Relaxed structures from a DFT study of B on Te's site in Sb2Te3 (R-3m)

They can include metastable forms and reference structures, such as a clean host or a free molecule. Learned potentials proposed many of the starting structures, and made any amorphous part.

A periodic cell (BSb20Te29, charge -3), relaxed in r2SCAN+rVV10:
50
Lattice="10.7161 -3.7122 0 -4.2864 2.4748 -10.3073 0 14.8487 0" pbc="T T T"
Te 4.296 2.46 -10.297
Te -2.104 6.217 -10.3
Te 4.286 9.904 -10.302
Te 2.113 13.622 -10.286
Sb 6.418 0.85 -8.756
Sb -2.582 16.316 -8.819
Sb 2.106 8.621 -8.439
Sb 6.437 8.676 -8.36
Sb 0.005 4.924 -8.331
Sb 4.362 4.879 -8.264
Sb -2.166 8.634 -8.313
Sb 4.2 12.355 -8.312
Sb -0.033 12.45 -8.289
Sb 2.07 1.177 -8.247
Te -2.208 3.671 -6.753
Te 4.315 -0.004 -6.663
Te 6.454 3.629 -6.708
Te 6.421 11.208 -6.712
Te -0.093 14.899 -6.686
Te 2.124 3.7 -6.58
Te -0.009 7.439 -6.632
Te 4.267 7.439 -6.643
Te -2.159 11.188 -6.601
Te 2.13 11.156 -6.647
Te 4.313 2.473 -3.68
Te 8.634 2.452 -3.718
Te 2.184 6.16 -3.706
Te 6.505 6.209 -3.704
Te 4.344 9.9 -3.741
Te 6.491 -1.281 -3.632
Te -0.004 2.398 -3.576
Te 8.651 9.943 -3.559
Te 0.046 10.004 -3.607
Te 2.101 13.653 -3.636
Sb 6.351 1.189 -2.107
Sb 2.106 8.686 -2.051
Sb 4.308 12.434 -2.1
Sb -0.027 4.898 -2
Sb 4.332 4.879 -2.002
Sb 8.637 4.973 -2.036
Sb 6.431 8.666 -1.984
Sb 1.883 1.093 -1.607
Sb 0.008 12.793 -1.601
Sb 8.98 -2.729 -1.447
B 0.193 0.12 -0.165
Te 4.322 0 -0.021
Te 6.448 3.699 -0.007
Te 0.019 7.429 -0.005
Te 4.297 7.432 -0.002
Te 2.14 11.139 -0.022

A periodic cell (BSb20Te29, charge -1), relaxed in r2SCAN+rVV10:
50
Lattice="10.7161 -3.7122 0 -4.2864 2.4748 -10.3073 0 14.8487 0" pbc="T T T"
Te 4.283 2.468 -10.259
Te -2.127 6.113 -10.261
Te -2.183 13.547 -10.289
Te 2.13 13.582 -10.284
Te 0.109 2.416 -10.238
Te 6.443 6.193 -10.247
Te 4.307 9.897 -10.234
Sb 6.395 0.647 -9.627
Sb 2.187 8.628 -8.494
Sb -0.14 12.305 -8.504
Sb 6.378 8.657 -8.315
Sb 2.22 1.166 -8.175
Sb 4.399 4.919 -8.166
Sb 0.018 4.89 -8.14
Sb -2.183 8.562 -8.149
Sb -2.129 16.174 -8.131
Sb 4.268 12.426 -8.01
Te 6.443 3.551 -6.693
Te 2.146 11.089 -6.654
Te -0.11 14.789 -6.681
Te 0.001 7.403 -6.58
Te 4.263 7.418 -6.599
Te -2.163 11.103 -6.624
Te -2.03 3.665 -6.467
Te 2.183 3.668 -6.51
Te 6.404 11.131 -6.474
Te 4.213 -0.001 -6.399
Te 6.174 -1.225 -3.872
Te 4.424 2.532 -3.771
Te 2.157 6.104 -3.668
Te 6.517 6.19 -3.667
Te 8.67 2.473 -3.647
Te 4.29 9.845 -3.635
Te 8.551 9.919 -3.639
Te 0.021 9.968 -3.571
Te 2.079 13.561 -3.627
Te 0.025 2.284 -3.43
Sb 6.431 1.238 -2.184
Sb 8.333 -2.454 -1.977
Sb 4.421 4.914 -2.036
Sb 0.025 4.988 -1.966
Sb 2.046 8.712 -2.018
Sb 8.664 5.026 -1.869
Sb 6.364 8.602 -1.891
Sb 4.247 12.341 -1.901
Sb 2.4 1.11 -1.823
Sb -0.062 13.498 -1.722
B -0.007 0.952 -1.422
Te 6.43 3.635 -0.028
Te 4.279 7.337 -0.016

A periodic cell (BSb20Te29, charge -2, atomic moments summing to 0.5 μB), relaxed in r2SCAN+rVV10:
50
Lattice="10.7161 -3.7122 0 -4.2864 2.4748 -10.3073 0 14.8487 0" pbc="T T T"
Te 4.269 2.429 -10.278
Te -2.101 6.079 -10.25
Te -2.179 13.567 -10.294
Te 2.116 13.59 -10.278
Te 0.079 2.407 -10.239
Te 6.45 6.188 -10.244
Te 4.31 9.913 -10.231
Sb 6.48 0.434 -9.607
Sb 2.185 8.669 -8.46
Sb -0.152 12.374 -8.455
Sb 6.385 8.667 -8.332
Sb -2.281 16.304 -8.297
Sb 2.173 1.144 -8.15
Sb 4.395 4.898 -8.185
Sb -2.176 8.568 -8.172
Sb 0.022 4.898 -8.136
Sb 4.278 12.445 -8.046
Te 6.442 3.599 -6.675
Te -0.158 14.821 -6.705
Te 0 7.402 -6.569
Te 4.272 7.413 -6.615
Te -2.168 11.106 -6.625
Te 2.148 11.102 -6.641
Te -2.034 3.685 -6.487
Te 2.192 3.656 -6.496
Te 6.417 11.163 -6.527
Te 4.234 0.013 -6.424
Te 6.212 -1.191 -3.818
Te 4.447 2.527 -3.735
Te 6.511 6.192 -3.652
Te 4.304 9.838 -3.661
Te 8.559 9.898 -3.658
Te 2.103 13.57 -3.695
Te 8.656 2.451 -3.594
Te 2.147 6.09 -3.649
Te 0.024 9.94 -3.591
Te 0.003 2.281 -3.43
Sb 6.464 1.242 -2.02
Sb 4.39 4.906 -1.993
Sb 2.049 8.682 -2.023
Sb 4.231 12.344 -1.972
Sb 8.327 -2.455 -1.94
Sb 0.003 4.935 -1.902
Sb 8.654 5.023 -1.875
Sb 6.373 8.607 -1.9
Sb 2.429 1.119 -1.844
Sb -0.033 13.487 -1.751
B 0.022 0.923 -1.445
Te 6.437 3.658 -0.006
Te 4.287 7.358 -0.009

A periodic cell (BSb20Te29, charge -3), relaxed in r2SCAN+rVV10:
50
Lattice="10.7161 -3.7122 0 -4.2864 2.4748 -10.3073 0 14.8487 0" pbc="T T T"
Te 2.154 6.131 -10.272
Te -2.133 6.176 -10.284
Te 2.151 13.577 -10.273
Te -0.018 2.51 -10.24
Te 4.309 2.491 -10.23
Sb 4.319 4.949 -8.35
Sb 2.171 8.557 -8.367
Sb 0.042 12.398 -8.379
Sb 4.256 12.357 -8.363
Sb -2.188 16.145 -8.438
Sb 2.111 1.225 -8.267
Sb 6.397 1.238 -8.347
Sb -0.041 4.877 -8.29
Sb -2.118 8.663 -8.288
Sb 6.51 8.728 -8.342
Te 2.126 11.147 -6.657
Te 4.316 -0.032 -6.579
Te -2.204 3.664 -6.555
Te 2.126 3.731 -6.596
Te 6.413 3.707 -6.602
Te -0.009 7.454 -6.589
Te 4.267 7.458 -6.593
Te -2.161 11.142 -6.608
Te 6.418 11.167 -6.63
Te -0.037 14.863 -6.625
Te 4.255 2.415 -3.732
Te 8.648 2.392 -3.717
Te -0.034 2.5 -3.695
Te 6.456 6.125 -3.655
Te 8.554 9.846 -3.72
Te 0.042 9.904 -3.667
Te 4.37 9.87 -3.743
Te 2.174 13.652 -3.711
Te 2.191 6.175 -3.618
B 6.407 -1.21 -3.091
Sb 8.199 -2.217 -2.285
Sb 6.403 0.86 -2.317
Sb 4.625 12.585 -2.263
Sb 2.079 1.246 -1.989
Sb 4.313 4.88 -1.969
Sb 8.582 4.887 -1.973
Sb 2.208 8.725 -1.972
Sb 6.452 8.665 -1.982
Sb -0.003 12.427 -2.004
Sb 0.004 4.951 -1.933
Te 10.696 -3.684 -0.004
Te 0.031 7.424 -0.002
Te 4.292 7.398 -0.001
Te 8.588 7.402 -0.036
Te 2.169 11.175 -0.003

A periodic cell (BSb20Te29, charge -1), relaxed in r2SCAN+rVV10:
50
Lattice="10.7161 -3.7122 0 -4.2864 2.4748 -10.3073 0 14.8487 0" pbc="T T T"
Te 2.128 6.151 -10.215
Te -2.124 13.729 -10.226
Te 4.418 2.46 -10.121
Sb 0.121 4.935 -8.55
Sb 4.271 12.31 -8.474
Sb -2.198 16.048 -8.463
Sb 6.46 8.685 -8.364
Sb 2.102 1.234 -8.286
Sb -2.092 8.656 -8.342
Sb 2.163 8.665 -8.306
Sb 0.042 12.388 -8.321
Sb 4.336 5.007 -8.229
Sb 6.324 1.188 -8.125
Te -0.014 7.444 -6.661
Te 6.451 11.159 -6.697
Te -0.027 14.86 -6.658
Te 4.16 0.026 -6.62
Te 6.424 3.733 -6.584
Te 2.124 3.772 -6.615
Te 4.268 7.514 -6.567
Te -2.159 11.135 -6.644
Te 2.17 11.174 -6.627
Te 7.451 -0.643 -5.373
Te 8.562 2.278 -3.828
Te 4.383 9.946 -3.761
Te 2.21 13.63 -3.798
Te 4.35 2.407 -3.683
Te 0.036 2.496 -3.706
Te 2.197 6.181 -3.693
Te 6.468 6.168 -3.697
Te 0.062 9.951 -3.694
Te 8.574 9.979 -3.68
B 6.629 -1.118 -3.298
Sb 4.703 12.633 -2.445
Sb 8.694 4.874 -2.152
Sb 8.375 -2.237 -2.13
Sb 6.452 0.911 -2.133
Sb 2.127 1.269 -2.011
Sb 4.313 4.907 -1.953
Sb -0.001 4.979 -2.002
Sb 2.207 8.671 -2.048
Sb 6.471 8.686 -2.003
Sb 0.028 12.52 -1.991
Te 4.292 0.001 -0.078
Te 2.144 3.706 -0.064
Te -0.009 7.443 -0.06
Te -0.006 0.028 -0.013
Te 4.287 7.442 -0.008
Te 8.576 7.379 -0.049
Te 6.419 11.155 -0.023

A periodic cell (BSb20Te29, charge +1), relaxed in r2SCAN+rVV10:
50
Lattice="10.7161 -3.7122 0 -4.2864 2.4748 -10.3073 0 14.8487 0" pbc="T T T"
Te 4.231 2.579 -10.28
Te 0.013 9.861 -10.303
Te 4.272 9.864 -10.268
Te 2.138 6.128 -10.185
Te -2.127 6.189 -10.239
Te 6.451 6.172 -10.222
Te 2.137 13.634 -10.243
Te -2.139 13.679 -10.249
Te -0.094 2.506 -10.093
Sb 6.297 1.418 -8.494
Sb 2.05 1.461 -8.472
Sb 6.503 8.52 -8.536
Sb 0.062 5.118 -8.378
Sb 2.204 8.575 -8.316
Sb 4.221 12.41 -8.283
Sb -2.095 8.605 -8.196
Sb 4.29 4.985 -8.138
Sb 0.001 12.401 -8.147
Sb -2.131 16.1 -8.103
Te 4.343 0.017 -6.611
Te 2.122 3.76 -6.559
Te 4.307 7.472 -6.569
Te -2.194 11.126 -6.584
Te 2.11 11.188 -6.582
Te 6.411 3.707 -6.544
Te 0.014 7.439 -6.517
Te -0.012 14.905 -6.532
Te -2.448 3.684 -6.45
Te 6.27 11.728 -6.128
B 6.26 -0.9 -5.634
Te 0.068 2.472 -3.709
Te 0.054 9.885 -3.666
Te 2.096 13.59 -3.683
Te 4.594 2.042 -3.64
Te 8.571 2.468 -3.573
Te 6.447 6.16 -3.624
Te 2.247 6.256 -3.587
Te 8.599 9.887 -3.61
Te 4.347 9.97 -3.614
Sb 6.247 -0.313 -3.36
Sb 2.207 1.26 -2.123
Sb -0.004 4.995 -2.141
Sb 4.319 12.552 -2.114
Sb 8.611 4.918 -2.014
Sb 6.474 8.7 -1.923
Sb 2.223 8.77 -1.909
Sb -0.002 12.31 -1.944
Sb 8.679 -2.555 -1.751
Sb 4.36 5.058 -1.808
Te 10.664 -3.664 -0.06

A periodic cell (BSb20Te29, charge -2, atomic moments summing to 0.5 μB), relaxed in r2SCAN+rVV10:
50
Lattice="10.7161 -3.7122 0 -4.2864 2.4748 -10.3073 0 14.8487 0" pbc="T T T"
Te -0.014 2.492 -10.25
Te 2.143 6.145 -10.273
Te -2.129 6.174 -10.302
Te 2.139 13.595 -10.273
Te 4.312 2.484 -10.246
Sb 2.167 8.559 -8.37
Sb 6.51 8.72 -8.353
Sb 0.037 12.394 -8.373
Sb 4.254 12.36 -8.364
Sb -2.194 16.142 -8.441
Sb 2.115 1.227 -8.263
Sb 6.401 1.233 -8.344
Sb -0.027 4.889 -8.301
Sb 4.3 4.949 -8.346
Sb -2.121 8.658 -8.287
Te 2.124 11.143 -6.662
Te 6.415 11.163 -6.652
Te 4.323 -0.031 -6.585
Te -2.2 3.673 -6.569
Te 2.127 3.731 -6.592
Te 6.412 3.717 -6.609
Te -0.017 7.441 -6.596
Te 4.266 7.444 -6.61
Te -2.162 11.147 -6.615
Te -0.024 14.864 -6.633
Te 4.31 2.383 -3.731
Te 8.616 2.371 -3.723
Te -0.025 2.475 -3.701
Te 6.454 6.158 -3.662
Te 0.022 9.899 -3.67
Te 4.364 9.93 -3.726
Te 8.547 9.905 -3.698
Te 2.187 13.63 -3.739
Te 2.191 6.171 -3.638
B 6.423 -1.211 -3.037
Sb 6.408 0.912 -2.252
Sb 4.572 12.562 -2.272
Sb 8.263 -2.253 -2.237
Sb 2.088 1.234 -1.977
Sb 4.324 4.899 -1.967
Sb 8.571 4.888 -1.981
Sb 2.193 8.719 -1.969
Sb 6.45 8.683 -1.959
Sb 0.012 12.408 -1.989
Sb 0.006 4.946 -1.935
Te 10.707 -3.696 -0.006
Te 0.022 7.421 -0.014
Te 4.286 7.402 -0.013
Te 8.578 7.4 -0.041
Te 2.155 11.164 -0.003

A periodic cell (BSb20Te29, atomic moments summing to 0.6 μB), relaxed in r2SCAN+rVV10:
50
Lattice="10.7161 -3.7122 0 -4.2864 2.4748 -10.3073 0 14.8487 0" pbc="T T T"
Te 0.023 9.929 -10.304
Te 2.138 6.162 -10.178
Te -2.136 13.709 -10.225
Te 4.394 2.478 -10.14
Sb 0.12 4.994 -8.496
Sb 4.274 12.333 -8.496
Sb -2.222 16.001 -8.478
Sb -2.087 8.673 -8.368
Sb 6.341 1.261 -8.289
Sb 6.469 8.648 -8.349
Sb 2.159 8.695 -8.286
Sb 0.039 12.398 -8.305
Sb 2.092 1.266 -8.24
Sb 4.345 5.036 -8.185
Te 0.001 7.453 -6.652
Te 6.433 11.104 -6.702
Te 4.279 0.023 -6.647
Te 6.466 3.723 -6.602
Te 2.139 3.765 -6.588
Te -2.147 11.125 -6.637
Te 2.18 11.21 -6.614
Te -0.042 14.875 -6.644
Te 4.285 7.513 -6.541
Te 7.292 -0.768 -5.297
Te 8.598 2.315 -3.758
Te 4.395 9.934 -3.767
Te 2.228 13.645 -3.815
Te 4.379 2.41 -3.677
Te -0.033 2.529 -3.727
Te 2.221 6.166 -3.687
Te 6.488 6.169 -3.7
Te 0.08 9.931 -3.722
Te 8.571 9.984 -3.681
B 6.58 -1.136 -3.203
Sb 4.661 12.613 -2.385
Sb 8.679 4.907 -2.163
Sb 8.366 -2.247 -2.085
Sb 6.433 0.915 -2.091
Sb 2.228 8.675 -2.086
Sb 2.139 1.263 -2.048
Sb 0.022 5.002 -1.977
Sb 6.493 8.705 -1.987
Sb 0.03 12.516 -2.021
Sb 4.341 4.921 -1.943
Te 4.286 -0.006 -0.065
Te 2.187 3.704 -0.065
Te 8.592 7.379 -0.061
Te -0.007 0.012 -0.047
Te 0.004 7.429 -0.042
Te 6.412 11.16 -0.009

A periodic cell (BSb20Te29, charge +1), relaxed in r2SCAN+rVV10:
50
Lattice="10.7161 -3.7122 0 -4.2864 2.4748 -10.3073 0 14.8487 0" pbc="T T T"
Te 6.436 6.153 -10.275
Te 4.311 9.859 -10.261
Te 4.28 2.48 -10.21
Te 2.093 6.116 -10.192
Te -2.162 6.186 -10.25
Te -0.006 9.905 -10.233
Te 2.131 13.622 -10.235
Te 0.038 2.532 -10.083
Sb 6.31 1.389 -8.498
Sb 1.976 1.415 -8.367
Sb 2.207 8.6 -8.361
Sb 6.545 8.665 -8.377
Sb 0.05 5.111 -8.27
Sb 4.306 12.23 -8.295
Sb 4.312 5.013 -8.214
Sb -2.117 8.665 -8.215
Sb 0.064 12.341 -8.231
Sb -2.151 16.014 -8.247
Te 6.395 3.692 -6.593
Te 2.065 3.806 -6.566
Te 4.31 7.458 -6.601
Te 6.403 11.033 -6.608
Te 2.142 11.165 -6.564
Te -0.086 14.89 -6.572
Te 0.022 7.492 -6.541
Te -2.16 11.145 -6.539
Te 4.483 -0.123 -6.421
Te -2.372 3.492 -6.145
B 6.363 0.038 -5.332
Te 4.225 2.531 -3.732
Te 0.039 9.815 -3.66
Te 2.219 13.578 -3.685
Te 0.085 2.409 -3.606
Te 8.597 2.49 -3.613
Te 2.173 6.202 -3.595
Te 6.43 6.159 -3.59
Te 8.595 9.831 -3.64
Te 4.349 9.989 -3.61
Sb 6.282 0.643 -3.137
Sb 4.487 12.478 -2.16
Sb 2.169 1.249 -2.025
Sb 0.084 12.25 -2.025
Sb 8.649 -2.669 -1.855
Sb 8.557 4.893 -1.878
Sb -0.006 4.974 -1.907
Sb 4.311 5.015 -1.876
Sb 2.156 8.682 -1.895
Sb 6.428 8.709 -1.9
Te 10.654 11.137 -0.1
Te 2.237 11.226 -0.026

A periodic cell (BSb20Te29, atomic moments summing to 0.6 μB), relaxed in r2SCAN+rVV10:
50
Lattice="10.7161 -3.7122 0 -4.2864 2.4748 -10.3073 0 14.8487 0" pbc="T T T"
Te 4.271 2.43 -10.296
Te -4.252 9.859 -10.274
Te -0.142 2.388 -10.194
Te 2.237 13.51 -10.124
Sb 6.525 8.448 -8.558
Sb 6.391 1.203 -8.452
Sb 2.2 8.509 -8.464
Sb -2.187 16.088 -8.361
Sb 4.274 4.881 -8.27
Sb -0.037 4.962 -8.277
Sb -2.096 8.565 -8.282
Sb -0.02 12.321 -8.316
Sb 2.098 1.266 -8.172
Sb 4.148 12.413 -8.206
Te -2.129 3.691 -6.66
Te 4.301 7.358 -6.681
Te -2.183 11.058 -6.65
Te 4.267 0.024 -6.589
Te 6.41 3.648 -6.619
Te 0.02 7.398 -6.594
Te 2.122 11.078 -6.639
Te -0.008 14.829 -6.59
Te 2.106 3.726 -6.544
Te 6.374 12.608 -5.248
Te 4.324 2.311 -3.718
Te 8.554 2.35 -3.728
Te -0.07 2.388 -3.731
Te 2.205 6.114 -3.694
Te 6.468 6.145 -3.698
Te 0.05 9.89 -3.69
Te 4.405 9.893 -3.697
Te 8.566 9.885 -3.695
Te 2.257 13.58 -3.66
B 6.427 -1.447 -3.181
Sb 6.412 0.76 -2.374
Sb 8.332 -2.376 -2.064
Sb -0.016 4.84 -2.126
Sb 4.5 12.469 -2.093
Sb 4.343 4.838 -1.961
Sb 8.534 4.904 -1.983
Sb 6.476 8.588 -1.991
Sb 2.242 8.667 -2.044
Sb 0.024 12.342 -2.015
Sb 2.072 1.158 -1.908
Te 8.59 7.343 -0.06
Te 6.454 3.633 -0.034
Te 2.161 3.694 -0.009
Te 4.291 7.356 -0.023
Te 2.203 11.073 -0.015
Te 0.007 14.799 -0.011

A periodic cell (BSb20Te29, charge -1), relaxed in r2SCAN+rVV10:
50
Lattice="10.7161 -3.7122 0 -4.2864 2.4748 -10.3073 0 14.8487 0" pbc="T T T"
Te -2.098 13.618 -10.282
Te 6.452 -1.247 -10.191
Te 4.204 2.549 -10.162
Te -2.163 6.17 -10.221
Te 2.109 6.177 -10.16
Te 6.404 6.211 -10.249
Te -0.031 9.879 -10.221
Te 4.275 9.92 -10.212
Te 2.076 13.599 -10.211
Sb -2.115 16.014 -8.454
Sb 6.197 1.363 -8.406
Sb 0.091 5.017 -8.335
Sb -2.136 8.608 -8.275
Sb 2.1 8.612 -8.314
Sb 6.493 8.681 -8.256
Sb 4.29 12.317 -8.315
Sb 0.031 12.299 -8.228
Sb 2.108 1.188 -8.113
Sb 4.246 5.005 -8.109
Te -2.283 3.635 -6.663
Te 6.455 11.166 -6.594
Te -0.056 14.824 -6.555
Te 4.236 0.026 -6.549
Te 6.391 3.725 -6.51
Te 2.082 3.762 -6.475
Te -0.046 7.403 -6.546
Te 4.277 7.494 -6.533
Te -2.177 11.131 -6.541
Te 2.129 11.184 -6.51
B 8.373 -0.811 -4.605
Te -0.365 2.555 -3.726
Te 6.416 6.133 -3.659
Te 4.329 9.811 -3.687
Te 4.243 2.477 -3.596
Te 2.09 6.198 -3.582
Te 0.026 9.913 -3.635
Te 2.183 13.593 -3.643
Te 8.464 2.519 -3.451
Te 8.541 9.949 -3.522
Sb 6.59 -0.707 -3.251
Sb 4.332 12.248 -2.145
Sb 4.227 4.862 -1.955
Sb 8.559 4.944 -2.011
Sb -0.169 5.095 -1.87
Sb 2.103 8.628 -1.939
Sb 6.456 8.617 -1.882
Sb -0.023 12.448 -1.912
Sb 2.452 1.144 -1.816
Sb 8.416 -2.363 -1.729
Te 4.386 0.001 -0.054

A periodic cell (BSb20Te29, charge -3), relaxed in r2SCAN+rVV10:
50
Lattice="10.7161 -3.7122 0 -4.2864 2.4748 -10.3073 0 14.8487 0" pbc="T T T"
Te 4.3 2.461 -10.256
Te -4.243 9.958 -10.26
Te -2.116 13.58 -10.29
Te -0.079 2.461 -10.242
Te 2.26 13.533 -10.153
Sb 2.203 8.551 -8.459
Sb 6.41 1.188 -8.384
Sb -2.156 8.699 -8.354
Sb -2.209 16.022 -8.437
Sb 4.359 4.995 -8.334
Sb 4.286 12.221 -8.291
Sb -0.002 12.373 -8.346
Sb 2.144 1.236 -8.172
Sb 0 4.973 -8.202
Sb 6.494 8.989 -8.204
Te 4.333 7.451 -6.668
Te 2.162 11.056 -6.677
Te 4.295 -0.073 -6.605
Te -2.103 3.664 -6.646
Te 2.16 3.748 -6.557
Te 6.431 3.692 -6.628
Te 0.013 7.463 -6.616
Te -2.187 11.175 -6.643
Te 0.011 14.848 -6.609
Te 6.406 12.566 -5.191
Te 4.308 2.327 -3.737
Te 8.586 2.348 -3.71
Te 2.193 6.136 -3.654
Te 6.49 6.148 -3.709
Te 0.07 9.881 -3.699
Te 4.431 9.913 -3.675
Te 8.559 9.93 -3.747
Te 2.268 13.568 -3.659
Te -0.072 2.491 -3.627
B 6.422 -1.409 -3.136
Sb 6.368 0.771 -2.317
Sb 0.008 12.369 -2.093
Sb 8.343 -2.302 -2.049
Sb 8.507 4.816 -1.994
Sb 4.309 4.853 -1.984
Sb 6.496 8.64 -2.008
Sb 2.233 8.678 -2.035
Sb 4.543 12.504 -1.985
Sb 2.053 1.202 -1.943
Sb -0.02 5.002 -1.82
Te 6.465 3.634 -0.051
Te 2.179 3.693 -0.022
Te 4.315 7.383 -0.03
Te 8.644 7.354 -0.04
Te 0 14.811 -0.005

A periodic cell (BSb20Te29, charge -1), relaxed in r2SCAN+rVV10:
50
Lattice="10.7161 -3.7122 0 -4.2864 2.4748 -10.3073 0 14.8487 0" pbc="T T T"
Te 4.282 2.434 -10.277
Te -4.256 9.871 -10.263
Te -0.143 2.39 -10.205
Te 2.245 13.519 -10.117
Sb 2.201 8.508 -8.459
Sb 6.529 8.473 -8.537
Sb 6.392 1.196 -8.435
Sb -0.02 4.947 -8.257
Sb 4.283 4.891 -8.283
Sb -2.09 8.561 -8.287
Sb -0.02 12.335 -8.331
Sb -2.194 16.091 -8.349
Sb 2.127 1.261 -8.169
Sb 4.172 12.406 -8.185
Te 4.299 7.366 -6.669
Te -2.183 11.079 -6.655
Te 2.118 11.069 -6.652
Te 4.262 0.011 -6.573
Te -2.115 3.69 -6.645
Te 6.412 3.651 -6.618
Te 0.025 7.412 -6.594
Te 0.004 14.844 -6.596
Te 2.12 3.744 -6.537
Te 6.381 12.502 -5.299
Te 4.301 2.313 -3.732
Te -0.067 2.391 -3.715
Te 8.566 2.355 -3.716
Te 2.183 6.127 -3.677
Te 6.475 6.147 -3.705
Te 0.04 9.9 -3.688
Te 4.388 9.894 -3.707
Te 8.576 9.89 -3.702
Te 2.249 13.566 -3.663
B 6.425 -1.45 -3.246
Sb 6.387 0.741 -2.396
Sb 8.314 -2.368 -2.087
Sb -0.018 4.837 -2.076
Sb 4.52 12.476 -2.112
Sb 4.333 4.827 -1.975
Sb 8.524 4.88 -1.972
Sb 6.471 8.591 -2.001
Sb 2.241 8.675 -2.041
Sb -0.01 12.345 -2.014
Sb 2.079 1.137 -1.901
Te 8.594 7.36 -0.061
Te 6.451 3.631 -0.042
Te 2.158 3.69 -0.007
Te 4.289 7.36 -0.024
Te 2.208 11.084 -0.001
Te 10.706 11.097 -0.007

A periodic cell (BSb20Te29, charge -2, atomic moments summing to 0.5 μB), relaxed in r2SCAN+rVV10:
50
Lattice="10.7161 -3.7122 0 -4.2864 2.4748 -10.3073 0 14.8487 0" pbc="T T T"
Te 4.282 2.417 -10.274
Te -2.108 13.551 -10.297
Te -0.119 2.397 -10.23
Te -4.255 9.943 -10.247
Te 2.234 13.51 -10.144
Sb 2.193 8.517 -8.469
Sb 6.398 1.162 -8.416
Sb -0.025 12.339 -8.35
Sb -2.191 16.033 -8.413
Sb 4.323 4.934 -8.329
Sb -2.138 8.61 -8.325
Sb 6.509 8.772 -8.281
Sb 4.197 12.315 -8.272
Sb 2.128 1.233 -8.178
Sb -0.01 4.932 -8.228
Te 4.312 7.386 -6.671
Te 2.135 11.055 -6.672
Te 4.27 -0.056 -6.601
Te -2.109 3.643 -6.65
Te 6.417 3.649 -6.634
Te 2.142 3.731 -6.557
Te 0.007 7.415 -6.616
Te -2.198 11.109 -6.639
Te 0 14.83 -6.614
Te 6.4 12.496 -5.282
Te 4.29 2.298 -3.746
Te 8.568 2.333 -3.7
Te -0.07 2.45 -3.656
Te 2.171 6.116 -3.655
Te 6.476 6.122 -3.711
Te 0.05 9.859 -3.702
Te 4.4 9.875 -3.708
Te 8.572 9.881 -3.742
Te 2.256 13.547 -3.68
B 6.431 -1.453 -3.23
Sb 6.375 0.729 -2.392
Sb 8.35 -2.352 -2.11
Sb -0.002 12.336 -2.069
Sb 4.53 12.466 -2.093
Sb 4.306 4.836 -1.995
Sb 8.505 4.828 -1.97
Sb 6.475 8.592 -2.014
Sb 2.222 8.662 -2.038
Sb 2.048 1.164 -1.932
Sb -0.04 4.959 -1.86
Te 8.606 7.344 -0.055
Te 6.45 3.615 -0.047
Te 2.16 3.665 -0.018
Te 4.298 7.348 -0.032
Te 10.704 11.08 -0.023

A periodic cell (BSb38Te56, charge -3), relaxed in r2SCAN+rVV10:
95
Lattice="-4.2864 9.8991 -10.3073 -15.0026 3.7122 0 -4.2864 12.3739 10.3073" pbc="T T T"
Te -19.276 13.605 -10.296
Sb -17.125 12.369 -8.293
Sb -12.898 12.367 -8.308
Sb -8.573 12.352 -8.311
Te -15.006 11.115 -6.652
Te -8.587 14.835 -6.653
Te -4.282 7.446 -6.622
Te -10.729 11.126 -6.644
Te -6.412 11.111 -6.64
Te -17.178 14.816 -6.596
Te -12.869 14.85 -6.644
Te -6.399 6.147 -3.691
Te -17.223 9.912 -3.688
Te -8.587 9.966 -3.677
Te -6.48 13.543 -3.687
Te -15.025 13.656 -3.697
Te -17.087 17.287 -3.705
Te -10.693 6.21 -3.625
Te -12.878 9.919 -3.618
Te -10.737 13.61 -3.597
Te -12.836 17.321 -3.619
Te -8.55 17.303 -3.615
B -4.275 9.906 -3.141
Sb -6.051 8.895 -2.304
Sb -17.517 12.596 -2.269
Sb -19.288 15.661 -2.304
Sb -8.498 5.001 -1.967
Sb -4.274 4.959 -1.973
Sb -15.038 8.73 -1.952
Sb -10.65 8.704 -1.952
Sb -12.936 12.397 -1.952
Sb -6.397 16.018 -1.953
Sb -15.017 16.077 -1.992
Sb -17.157 19.73 -1.966
Sb -12.832 4.983 -1.931
Sb -8.574 12.38 -1.95
Sb -10.71 16.095 -1.935
Sb -12.84 19.797 -1.935
Sb -8.538 19.79 -1.931
Te -10.714 3.691 -0.008
Te -6.426 3.693 0.012
Te -2.148 3.701 0.013
Te -12.883 7.443 -0.015
Te -8.553 7.442 0.015
Te -10.745 11.144 0.009
Te -15.048 11.159 0.038
Te -12.866 14.848 0.025
Te -8.578 14.852 0.033
Te -19.281 18.497 0.023
Te -14.996 18.546 0.027
Te -10.708 18.554 0.026
Te -21.434 22.234 0.006
Te -17.14 22.241 0.005
Te -12.856 22.26 0.014
Te -4.293 7.395 0.064
Te -6.459 11.143 0.072
Te -17.124 14.854 0.061
Sb -6.41 6.184 1.925
Sb -17.187 9.902 1.94
Sb -12.937 9.917 1.949
Sb -8.589 9.914 1.943
Sb -15.066 13.599 1.936
Sb -6.46 13.553 1.936
Sb -17.177 17.256 1.933
Sb -19.307 20.91 1.917
Sb -14.979 6.18 2.018
Sb -10.659 6.247 1.96
Sb -4.322 9.877 1.976
Sb -10.76 13.586 2.011
Sb -12.888 17.299 1.996
Sb -8.564 17.314 2.02
Sb -15.047 21.001 1.991
Sb -10.711 21.021 1.981
Te -14.993 8.64 3.684
Te -10.724 8.65 3.667
Te -6.442 8.649 3.656
Te -17.148 12.348 3.672
Te -12.863 12.351 3.684
Te -8.585 12.361 3.669
Te -19.303 16.081 3.666
Te -15.009 16.073 3.668
Te -10.72 16.062 3.682
Te -6.418 16.086 3.674
Te -17.16 19.796 3.667
Te -12.855 19.793 3.672
Te -14.998 11.092 6.676
Te -10.711 11.112 6.686
Te -6.413 11.129 6.684
Te -17.135 14.844 6.69
Te -12.862 14.845 6.69
Te -8.565 14.835 6.681
Te -19.287 18.59 6.688
Sb -14.979 13.618 8.381
Sb -10.704 13.591 8.363
Sb -6.401 13.614 8.37
